Relaxed structures: CuI

One point defect at a time was put into a sheet of CuI: Cu vacancy; I-on-Cu antisite; I vacancy. The perfect cell has 36 atoms. Its lattice was held, and the atoms relaxed.

A sheet of CuI, relaxed in r2SCAN:
36
Lattice="12.4137 0 0 -6.2069 10.7506 0 0 0 16.9064" pbc="T T F"
I 0 2.389 6.553
I 4.138 2.389 6.553
I 8.276 2.389 6.553
I -2.069 5.973 6.553
I 2.069 5.973 6.553
I 6.207 5.973 6.553
I -4.138 9.556 6.553
I 0 9.556 6.553
I 4.138 9.556 6.553
Cu 2.069 1.195 7.772
Cu 6.207 1.195 7.772
Cu 10.345 1.195 7.772
Cu 0 4.778 7.772
Cu 4.138 4.778 7.772
Cu 8.276 4.778 7.772
Cu -2.069 8.362 7.772
Cu 2.069 8.362 7.772
Cu 6.207 8.362 7.772
Cu 0 2.389 9.135
Cu 4.138 2.389 9.135
Cu 8.276 2.389 9.135
Cu -2.069 5.973 9.135
Cu 2.069 5.973 9.135
Cu 6.207 5.973 9.135
Cu -4.138 9.556 9.135
Cu 0 9.556 9.135
Cu 4.138 9.556 9.135
I 2.069 1.195 10.353
I 6.207 1.195 10.353
I 10.345 1.195 10.353
I 0 4.778 10.353
I 4.138 4.778 10.353
I 8.276 4.778 10.353
I -2.069 8.362 10.353
I 2.069 8.362 10.353
I 6.207 8.362 10.353

A sheet of CuI, relaxed in r2SCAN+D3(BJ)-ATM:
36
Lattice="12.3229 0 0 -6.1615 10.6719 0 0 0 16.9064" pbc="T T F"
I 0 2.372 6.547
I 4.108 2.372 6.547
I 8.215 2.372 6.547
I -2.054 5.929 6.547
I 2.054 5.929 6.547
I 6.161 5.929 6.547
I -4.108 9.486 6.547
I 0 9.486 6.547
I 4.108 9.486 6.547
Cu 2.054 1.186 7.782
Cu 6.161 1.186 7.782
Cu 10.269 1.186 7.782
Cu 0 4.743 7.782
Cu 4.108 4.743 7.782
Cu 8.215 4.743 7.782
Cu -2.054 8.3 7.782
Cu 2.054 8.3 7.782
Cu 6.161 8.3 7.782
Cu 0 2.372 9.124
Cu 4.108 2.372 9.124
Cu 8.215 2.372 9.124
Cu -2.054 5.929 9.124
Cu 2.054 5.929 9.124
Cu 6.161 5.929 9.124
Cu -4.108 9.486 9.124
Cu 0 9.486 9.124
Cu 4.108 9.486 9.124
I 2.054 1.186 10.36
I 6.161 1.186 10.36
I 10.269 1.186 10.36
I 0 4.743 10.36
I 4.108 4.743 10.36
I 8.215 4.743 10.36
I -2.054 8.3 10.36
I 2.054 8.3 10.36
I 6.161 8.3 10.36

A neutral Cu vacancy in a sheet of CuI, 36-atom cell, relaxed in r2SCAN:
35
Lattice="12.4137 0 0 -6.2069 10.7506 0 0 0 16.9064" pbc="T T F"
I 6.207 5.973 6.525
I 4.14 2.384 6.558
I 8.274 2.384 6.558
I -2.066 5.976 6.558
I 2.066 5.976 6.558
I -4.133 9.557 6.558
I 0 9.556 6.569
I 4.133 9.557 6.558
I 0 2.389 6.731
Cu 4.14 4.779 7.721
Cu 8.273 4.779 7.721
Cu 6.207 8.359 7.721
Cu 2.069 1.194 7.779
Cu 6.207 1.213 7.754
Cu 10.344 1.194 7.779
Cu 0 4.778 7.779
Cu -2.085 8.352 7.754
Cu 2.085 8.352 7.754
Cu 6.207 5.973 9.123
Cu 4.093 2.336 9.166
Cu 8.321 2.336 9.166
Cu -2 5.96 9.166
Cu 2 5.96 9.166
Cu -4.114 9.622 9.166
Cu 0 9.556 9.163
Cu 4.114 9.622 9.166
I 2.066 1.196 10.349
I 6.207 1.2 10.337
I 10.348 1.196 10.349
I 0 4.775 10.349
I 4.139 4.779 10.302
I 8.275 4.779 10.302
I -2.073 8.359 10.337
I 2.073 8.359 10.337
I 6.207 8.361 10.302

A neutral Cu vacancy in a sheet of CuI, 36-atom cell, relaxed in PBEsol:
35
Lattice="12.1984 0 0 -6.0992 10.5641 0 0 0 16.9064" pbc="T T F"
I 4.07 2.345 6.564
I 8.128 2.345 6.564
I -2.033 5.874 6.564
I 2.033 5.874 6.564
I 6.099 5.869 6.556
I -4.062 9.388 6.564
I 0 9.39 6.579
I 4.062 9.388 6.564
I 0 2.348 6.745
Cu 2.044 1.167 7.779
Cu 6.099 1.189 7.769
Cu 10.154 1.167 7.779
Cu 0 4.708 7.779
Cu 4.06 4.691 7.75
Cu 8.139 4.691 7.75
Cu -2.046 8.209 7.769
Cu 2.046 8.209 7.769
Cu 6.099 8.224 7.75
Cu 4.029 2.312 9.146
Cu 8.169 2.312 9.146
Cu -1.984 5.855 9.146
Cu 1.984 5.855 9.146
Cu 6.099 5.869 9.125
Cu -4.054 9.44 9.146
Cu 0 9.39 9.149
Cu 4.054 9.44 9.146
I 2.014 1.185 10.323
I 6.099 1.181 10.327
I 10.184 1.185 10.323
I 0 4.673 10.323
I 4.066 4.695 10.308
I 8.133 4.695 10.308
I -2.039 8.213 10.327
I 2.039 8.213 10.327
I 6.099 8.217 10.308

A neutral Cu vacancy in a sheet of CuI, 36-atom cell, relaxed in r2SCAN+D3(BJ)-ATM:
35
Lattice="12.3229 0 0 -6.1615 10.6719 0 0 0 16.9064" pbc="T T F"
I 6.161 5.929 6.52
I 4.111 2.367 6.551
I 8.212 2.367 6.551
I -2.051 5.934 6.551
I 2.051 5.934 6.551
I -4.102 9.486 6.551
I 0 9.486 6.566
I 4.102 9.486 6.551
I 0 2.372 6.72
Cu 4.109 4.744 7.736
Cu 8.214 4.744 7.736
Cu 6.161 8.298 7.736
Cu 2.055 1.185 7.783
Cu 6.161 1.204 7.77
Cu 10.268 1.185 7.783
Cu 0 4.744 7.783
Cu -2.07 8.291 7.77
Cu 2.07 8.291 7.77
Cu 6.161 5.929 9.111
Cu 4.065 2.322 9.154
Cu 8.258 2.322 9.154
Cu -1.99 5.916 9.154
Cu 1.99 5.916 9.154
Cu -4.086 9.548 9.154
Cu 0 9.486 9.153
Cu 4.086 9.548 9.154
I 2.038 1.195 10.346
I 6.161 1.192 10.347
I 10.285 1.195 10.346
I 0 4.725 10.346
I 4.109 4.744 10.312
I 8.213 4.744 10.312
I -2.059 8.297 10.347
I 2.059 8.297 10.347
I 6.161 8.298 10.312

A neutral I vacancy in a sheet of CuI, 36-atom cell, spin-polarized, relaxed in r2SCAN:
35
Lattice="12.4137 0 0 -6.2069 10.7506 0 0 0 16.9064" pbc="T T F"
I 0 9.556 4.712
I 4.192 2.32 6.678
I 8.222 2.32 6.678
I 6.207 5.973 6.722
I -2.036 6.053 6.678
I 2.036 6.053 6.678
I -4.051 9.544 6.678
I 4.051 9.544 6.678
Cu 6.207 0.315 6.901
Cu -1.307 8.801 6.901
Cu 1.307 8.801 6.901
Cu 4.117 4.766 7.905
Cu 8.296 4.766 7.905
Cu 6.207 8.385 7.905
Cu 4.015 0.071 8.19
Cu 8.399 0.071 8.19
Cu 0 7.025 8.19
Cu 0 9.556 8.954
Cu 4.153 2.456 9.251
Cu 8.261 2.456 9.251
Cu -2.134 5.952 9.251
Cu 2.134 5.952 9.251
Cu 6.207 5.973 9.299
Cu -4.188 9.51 9.251
Cu 4.188 9.51 9.251
Cu 0 2.389 10.023
I 6.207 1.155 10.318
I -2.035 8.381 10.318
I 2.035 8.381 10.318
I 2.145 1.15 10.351
I 10.268 1.15 10.351
I 0 4.866 10.351
I 4.141 4.78 10.51
I 8.272 4.78 10.51
I 6.207 8.358 10.51

A neutral I vacancy in a sheet of CuI, 36-atom cell, spin-polarized, relaxed in PBEsol:
35
Lattice="12.1984 0 0 -6.0992 10.5641 0 0 0 16.9064" pbc="T T F"
I 0 9.39 4.718
I 4.117 2.278 6.696
I 8.082 2.278 6.696
I -1.998 5.947 6.696
I 1.998 5.947 6.696
I 6.099 5.869 6.722
I -3.981 9.381 6.696
I 3.981 9.381 6.696
Cu 6.099 0.328 6.883
Cu -1.301 8.639 6.883
Cu 1.301 8.639 6.883
Cu 4.049 4.685 7.901
Cu 8.15 4.685 7.901
Cu 6.099 8.237 7.901
Cu 3.957 0.063 8.227
Cu 8.242 0.063 8.227
Cu 0 6.916 8.227
Cu 0 9.39 8.944
Cu 4.077 2.429 9.242
Cu 8.121 2.429 9.242
Cu -2.109 5.837 9.242
Cu 2.109 5.837 9.242
Cu -4.132 9.34 9.242
Cu 4.132 9.34 9.242
Cu 6.099 5.869 9.273
Cu 0 2.348 10.056
I 6.099 1.136 10.289
I -2 8.235 10.289
I 2 8.235 10.289
I 2.123 1.122 10.358
I 10.075 1.122 10.358
I 0 4.8 10.358
I 4.078 4.702 10.501
I 8.12 4.702 10.501
I 6.099 8.202 10.501

A neutral I vacancy in a sheet of CuI, 36-atom cell, spin-polarized, relaxed in r2SCAN+D3(BJ)-ATM:
35
Lattice="12.3229 0 0 -6.1615 10.6719 0 0 0 16.9064" pbc="T T F"
I 0 9.486 4.733
I 4.156 2.306 6.673
I 8.167 2.306 6.673
I 6.161 5.929 6.704
I -2.022 6.004 6.673
I 2.022 6.004 6.673
I -4.027 9.477 6.673
I 4.027 9.477 6.673
Cu 6.161 0.32 6.924
Cu -1.304 8.733 6.924
Cu 1.304 8.733 6.924
Cu 4.094 4.735 7.909
Cu 8.229 4.735 7.909
Cu 6.161 8.316 7.909
Cu 3.977 0.075 8.216
Cu 8.346 0.075 8.216
Cu 0 6.964 8.216
Cu 0 9.486 8.974
Cu 4.142 2.452 9.24
Cu 8.181 2.452 9.24
Cu -2.141 5.918 9.24
Cu 2.141 5.918 9.24
Cu -4.16 9.416 9.24
Cu 4.16 9.416 9.24
Cu 6.161 5.929 9.276
Cu 0 2.372 9.949
I 2.132 1.141 10.326
I 6.161 1.15 10.339
I 10.191 1.141 10.326
I 0 4.833 10.326
I -2.023 8.318 10.339
I 2.023 8.318 10.339
I 4.116 4.748 10.518
I 8.206 4.748 10.518
I 6.161 8.29 10.518
